Relaxed structures: ScHfPt4Si2

The amount of Ge in ScHfPt4Si2 was varied, by putting it in place of one Si atom (next to 3 Hf and 6 Pt) in cells of 32 and 16 atoms. In each cell the atoms and the lattice relaxed.

ScHfPt4Si2 (Amm2), relaxed in r2SCAN+SOC:
{"group": "Amm2", "cell": {"a": 6.901, "b": 3.791, "c": 9.683}, "sites": [["Hf", "2b", 0.5, 0, 0.1066], ["Pt", "4c", 0.2032, 0, 0.6917], ["Pt", "4c", 0.2988, 0, 0.4134], ["Sc", "2a", 0, 0, 0.9991], ["Si", "2a", 0, 0, 0.2828], ["Si", "2b", 0.5, 0, 0.8234]]}

Ge substituting for Si (next to 3 Hf and 6 Pt) in ScHfPt4Si2 (Amm2), 12.5% Ge, relaxed in r2SCAN:
{"group": "Cmm2", "cell": {"a": 7.578, "b": 13.853, "c": 9.738}, "sites": [["Ge", "2b", 0, 0.5, 0.8216], ["Hf", "2a", 0, 0, 0.1067], ["Hf", "2b", 0, 0.5, 0.1057], ["Hf", "4d", 0.2488, 0, 0.6044], ["Pt", "4e", 0, 0.1005, 0.4126], ["Pt", "4e", 0, 0.1468, 0.6896], ["Pt", "4e", 0, 0.3471, 0.688], ["Pt", "4e", 0, 0.3994, 0.4131], ["Pt", "8f", 0.2431, 0.1018, 0.9164], ["Pt", "8f", 0.2493, 0.3515, 0.1926], ["Sc", "4c", 0.25, 0.25, 0.4998], ["Sc", "4e", 0, 0.251, 0.0004], ["Si", "2a", 0, 0, 0.8222], ["Si", "4c", 0.25, 0.25, 0.7841], ["Si", "4d", 0.2495, 0.5, 0.3225], ["Si", "4e", 0, 0.2499, 0.2835]]}

Ge substituting for Si (next to 3 Hf and 6 Pt) in ScHfPt4Si2 (Amm2), 12.5% Ge, relaxed in PBEsol:
{"group": "Cmm2", "cell": {"a": 7.545, "b": 13.818, "c": 9.661}, "sites": [["Ge", "2b", 0, 0.5, 0.8222], ["Hf", "2a", 0, 0, 0.1074], ["Hf", "2b", 0, 0.5, 0.1064], ["Hf", "4d", 0.2491, 0, 0.6054], ["Pt", "4e", 0, 0.1003, 0.413], ["Pt", "4e", 0, 0.1472, 0.6896], ["Pt", "4e", 0, 0.347, 0.6878], ["Pt", "4e", 0, 0.3996, 0.4133], ["Pt", "8f", 0.2433, 0.1015, 0.9166], ["Pt", "8f", 0.2494, 0.3512, 0.1924], ["Sc", "4c", 0.25, 0.25, 0.4987], ["Sc", "4e", 0, 0.251, 0.9994], ["Si", "2a", 0, 0, 0.8228], ["Si", "4c", 0.25, 0.25, 0.7834], ["Si", "4d", 0.2495, 0.5, 0.3232], ["Si", "4e", 0, 0.2499, 0.2828]]}

Ge substituting for Si (next to 3 Hf and 6 Pt) in ScHfPt4Si2 (Amm2), 12.5% Ge, relaxed in r2SCAN+SOC:
{"group": "Cmm2", "cell": {"a": 7.583, "b": 13.83, "c": 9.719}, "sites": [["Ge", "2b", 0, 0.5, 0.8217], ["Hf", "2a", 0, 0, 0.1068], ["Hf", "2b", 0, 0.5, 0.1062], ["Hf", "4d", 0.2488, 0, 0.6047], ["Pt", "4e", 0, 0.1004, 0.4125], ["Pt", "4e", 0, 0.1468, 0.6899], ["Pt", "4e", 0, 0.3472, 0.6882], ["Pt", "4e", 0, 0.3995, 0.4128], ["Pt", "8f", 0.2433, 0.1017, 0.9162], ["Pt", "8f", 0.2494, 0.3515, 0.1928], ["Sc", "4c", 0.25, 0.25, 0.4995], ["Sc", "4e", 0, 0.2509, 0.0001], ["Si", "2a", 0, 0, 0.8225], ["Si", "4c", 0.25, 0.25, 0.7838], ["Si", "4d", 0.2496, 0.5, 0.3227], ["Si", "4e", 0, 0.2499, 0.2833]]}

Ge substituting for Si (next to 3 Hf and 6 Pt) in ScHfPt4Si2 (Amm2), 25% Ge, relaxed in r2SCAN:
16
Lattice="0 -1.8956 4.8804 6.9391 0 0 0 5.6924 4.8825" pbc="T T T"
Sc 0 0 0.014
Hf 3.47 -0.001 1.027
Pt 1.372 1.903 1.844
Pt 5.567 1.903 1.844
Si 0 -0.004 2.773
Ge 3.47 1.904 3.151
Pt 2.058 -0.054 4.047
Pt 4.881 -0.054 4.047
Pt 2.054 3.852 4.063
Pt 4.885 3.852 4.063
Sc 0 1.898 4.877
Hf 3.47 1.903 5.9
Pt 1.414 3.788 6.75
Pt 5.525 3.788 6.75
Si 0 1.903 7.649
Si 3.47 3.792 8.021

Ge substituting for Si (next to 3 Hf and 6 Pt) in ScHfPt4Si2 (Amm2), 25% Ge, relaxed in PBEsol:
16
Lattice="0 -1.8879 4.8392 6.9218 0 0 0 5.669 4.8413" pbc="T T T"
Sc 0 -0.001 0.001
Hf 3.461 0 1.029
Pt 1.366 1.893 1.827
Pt 5.556 1.893 1.827
Si 0 -0.004 2.741
Ge 3.461 1.897 3.133
Pt 2.056 -0.051 4.014
Pt 4.866 -0.051 4.014
Pt 2.052 3.835 4.03
Pt 4.869 3.835 4.03
Sc 0 1.89 4.825
Hf 3.461 1.894 5.861
Pt 1.405 3.774 6.692
Pt 5.517 3.774 6.692
Si 0 1.894 7.576
Si 3.461 3.777 7.96

Ge substituting for Si (next to 3 Hf and 6 Pt) in ScHfPt4Si2 (Amm2), 25% Ge, relaxed in r2SCAN+SOC:
16
Lattice="0 -1.8964 4.872 6.9279 0 0 0 5.695 4.8742" pbc="T T T"
Sc 0 0 0.011
Hf 3.464 -0.002 1.027
Pt 1.37 1.903 1.842
Pt 5.558 1.903 1.842
Si 0 -0.004 2.765
Ge 3.464 1.905 3.148
Pt 2.055 -0.053 4.039
Pt 4.872 -0.053 4.039
Pt 2.052 3.853 4.054
Pt 4.876 3.853 4.054
Sc 0 1.898 4.866
Hf 3.464 1.904 5.893
Pt 1.412 3.79 6.741
Pt 5.516 3.79 6.741
Si 0 1.903 7.634
Si 3.464 3.794 8.01
